Relaxed structures: Hf3ZrO8

One point defect at a time was put into Hf3ZrO8: O vacancy (4-fold site); Zr-on-Hf antisite (site 1 of 2); Hf interstitial. The perfect cell has 24 atoms. Its lattice was held, and the atoms relaxed.

Hf3ZrO8 (P-42m), relaxed in HSE06:
{"group": "P-42m", "cell": {"a": 5.062, "c": 5.189}, "sites": [["Hf", "1b", 0.5, 0.5, 0.5], ["Hf", "2e", 0, 0.5, 0], ["O", "4n", 0.2504, 0.2504, 0.6991], ["O", "4n", 0.2505, 0.2505, 0.1984], ["Zr", "1c", 0, 0, 0.5]]}

A neutral O vacancy (4-fold site) in Hf3ZrO8 (P-42m), 24-atom cell, relaxed in HSE06 (doubtful: the result may have an error that comes from the set-up or the analysis):
23
Lattice="-5.062 5.062 0 -5.062 -5.062 0 5.062 0 5.1885" pbc="T T T"
Hf -2.544 0.007 0.025
Hf -5.055 2.518 0.025
O -3.801 -1.259 1.03
O -6.321 1.261 1.03
O -1.286 1.275 1.026
O -3.787 3.776 1.026
O -6.33 -1.268 1.545
O -3.8 -3.8 1.57
O -1.272 -1.272 1.61
O -3.798 1.264 1.551
Hf -2.554 -2.554 2.574
Zr -5.05 0.012 2.611
Zr 0.002 0.002 2.59
Hf -2.545 2.517 2.596
O -1.23 -3.716 3.631
O 1.216 -1.304 3.633
O -3.716 -1.23 3.631
O -1.304 1.216 3.633
O -3.797 1.265 4.157
O 1.27 1.27 4.156
O -1.255 3.807 4.164
Hf -0.039 -2.492 5.153
Hf -2.492 -0.039 5.153

A neutral O vacancy (4-fold site) in Hf3ZrO8 (P-42m), 24-atom cell, relaxed in PBEsol (doubtful: the result may have an error that comes from the set-up or the analysis):
23
Lattice="-5.0508 5.0508 0 -5.0508 -5.0508 0 5.0508 0 5.1688" pbc="T T T"
Hf -2.538 0.009 0.023
Hf -5.042 2.513 0.023
O -3.8 -1.246 1.032
O -6.296 1.251 1.032
O -1.276 1.265 1.028
O -3.786 3.775 1.028
O -3.785 -3.785 1.547
O -6.321 -1.271 1.526
O -3.783 1.268 1.536
O -1.273 -1.273 1.598
Hf -2.547 -2.547 2.568
Zr -5.037 0.014 2.6
Zr 0.003 0.003 2.575
Hf -2.538 2.513 2.59
O -1.232 -3.704 3.626
O 1.212 -1.308 3.627
O -3.704 -1.232 3.626
O -1.308 1.212 3.627
O -3.795 1.255 4.138
O 1.264 1.264 4.131
O -1.251 3.8 4.141
Hf -0.037 -2.486 5.137
Hf -2.486 -0.037 5.137

A neutral O vacancy (4-fold site) in Hf3ZrO8 (P-42m), 24-atom cell, relaxed in r2SCAN (doubtful: the result may have an error that comes from the set-up or the analysis):
23
Lattice="-5.067 5.067 0 -5.067 -5.067 0 5.067 0 5.209" pbc="T T T"
Hf -2.546 0.008 0.025
Hf -5.06 2.521 0.025
O -3.811 -1.253 1.02
O -6.32 1.256 1.02
O -1.281 1.271 1.016
O -3.796 3.786 1.016
O -3.798 -3.798 1.586
O -6.342 -1.275 1.56
O -1.278 -1.278 1.625
O -3.795 1.272 1.57
Hf -2.555 -2.555 2.586
Zr -5.055 0.012 2.622
Zr 0.002 0.002 2.598
Hf -2.546 2.521 2.609
O -1.234 -3.712 3.636
O 1.219 -1.313 3.638
O -3.712 -1.234 3.636
O -1.313 1.219 3.638
O -3.807 1.26 4.192
O 1.269 1.269 4.187
O -1.253 3.814 4.193
Hf -0.039 -2.494 5.174
Hf -2.494 -0.039 5.174

A neutral Zr-on-Hf antisite (site 1 of 2) in Hf3ZrO8 (P-42m), 24-atom cell, relaxed in HSE06:
{"group": "F222", "cell": {"a": 10.124, "b": 10.124, "c": 10.377}, "sites": [["Hf", "4c", 0.25, 0.25, 0.25], ["Hf", "8f", 0, 0.25, 0], ["Hf", "8g", 0, 0, 0.2496], ["O", "16k", 0.1244, 0.1248, 0.9005], ["O", "16k", 0.1245, 0.125, 0.6505], ["O", "16k", 0.1248, 0.1253, 0.1508], ["O", "16k", 0.125, 0.1254, 0.4004], ["Zr", "4d", 0.25, 0.25, 0.75], ["Zr", "8e", 0.25, 0, 0.5]]}

A neutral Zr-on-Hf antisite (site 1 of 2) in Hf3ZrO8 (P-42m), 24-atom cell, relaxed in PBEsol:
{"group": "F222", "cell": {"a": 10.102, "b": 10.102, "c": 10.338}, "sites": [["Hf", "4c", 0.25, 0.25, 0.25], ["Hf", "8f", 0, 0.2499, 0.5], ["Hf", "8g", 0, 0, 0.2496], ["O", "16k", 0.1242, 0.1257, 0.8995], ["O", "16k", 0.1249, 0.1238, 0.6494], ["O", "16k", 0.1249, 0.1265, 0.3994], ["O", "16k", 0.1254, 0.1242, 0.15], ["Zr", "4d", 0.25, 0.25, 0.75], ["Zr", "8e", 0.2499, 0, 0.5]]}

A neutral Zr-on-Hf antisite (site 1 of 2) in Hf3ZrO8 (P-42m), 24-atom cell, relaxed in r2SCAN:
{"group": "F222", "cell": {"a": 10.134, "b": 10.134, "c": 10.418}, "sites": [["Hf", "4c", 0.25, 0.25, 0.25], ["Hf", "8f", 0, 0.2499, 0.5], ["Hf", "8g", 0, 0, 0.2495], ["O", "16k", 0.124, 0.1259, 0.9014], ["O", "16k", 0.1248, 0.1236, 0.6514], ["O", "16k", 0.1249, 0.1268, 0.4013], ["O", "16k", 0.1255, 0.1241, 0.1521], ["Zr", "4d", 0.25, 0.25, 0.75], ["Zr", "8e", 0.2499, 0, 0.5]]}

A neutral Hf interstitial in Hf3ZrO8 (P-42m), 24-atom cell, relaxed in HSE06:
{"group": "I-4m2", "cell": {"a": 7.159, "c": 10.377}, "sites": [["Hf", "2c", 0, 0.5, 0.25], ["Hf", "4f", 0, 0.5, 0.5104], ["Hf", "8h", 0.2367, 0.2633, 0.75], ["O", "8i", 0, 0.2382, 0.3635], ["O", "8i", 0, 0.2411, 0.8666], ["O", "8i", 0, 0.2565, 0.616], ["O", "8i", 0, 0.259, 0.1137], ["Zr", "2a", 0, 0, 0], ["Zr", "2b", 0, 0, 0.5]]}

A neutral Hf interstitial in Hf3ZrO8 (P-42m), 24-atom cell, relaxed in PBEsol:
{"group": "I-4m2", "cell": {"a": 7.143, "c": 10.338}, "sites": [["Hf", "2c", 0, 0.5, 0.25], ["Hf", "4f", 0, 0.5, 0.5112], ["Hf", "8h", 0.2358, 0.2642, 0.75], ["O", "8i", 0, 0.2407, 0.3647], ["O", "8i", 0, 0.2422, 0.8684], ["O", "8i", 0, 0.2554, 0.6174], ["O", "8i", 0, 0.2587, 0.116], ["Zr", "2a", 0, 0, 0], ["Zr", "2b", 0, 0, 0.5]]}

A neutral Hf interstitial in Hf3ZrO8 (P-42m), 24-atom cell, relaxed in r2SCAN:
{"group": "I-4m2", "cell": {"a": 7.166, "c": 10.418}, "sites": [["Hf", "2c", 0, 0.5, 0.25], ["Hf", "4f", 0, 0.5, 0.5106], ["Hf", "8h", 0.2363, 0.2637, 0.75], ["O", "8i", 0, 0.2349, 0.3597], ["O", "8i", 0, 0.2383, 0.8639], ["O", "8i", 0, 0.258, 0.6136], ["O", "8i", 0, 0.2616, 0.1106], ["Zr", "2a", 0, 0, 0], ["Zr", "2b", 0, 0, 0.5]]}
